Relaxed structures: HfN

In HfN, a fraction x of the N atoms was replaced by C. Every composition used one cell of 6 atoms with 3 of these sites, and the atoms and the lattice relaxed.

HfN (Immm), relaxed in PBE (VASP):
{"group": "Immm", "cell": {"a": 3.203, "b": 3.207, "c": 4.537}, "sites": [["Hf", "2a", 0, 0, 0], ["N", "2c", 0, 0, 0.5]]}

Hf3C2N (Immm), relaxed in PBE (VASP):
{"group": "Immm", "cell": {"a": 3.263, "b": 4.606, "c": 9.788}, "sites": [["C", "4i", 0, 0, 0.333], ["Hf", "2d", 0, 0.5, 0], ["Hf", "4j", 0, 0.5, 0.3318], ["N", "2a", 0, 0, 0]]}
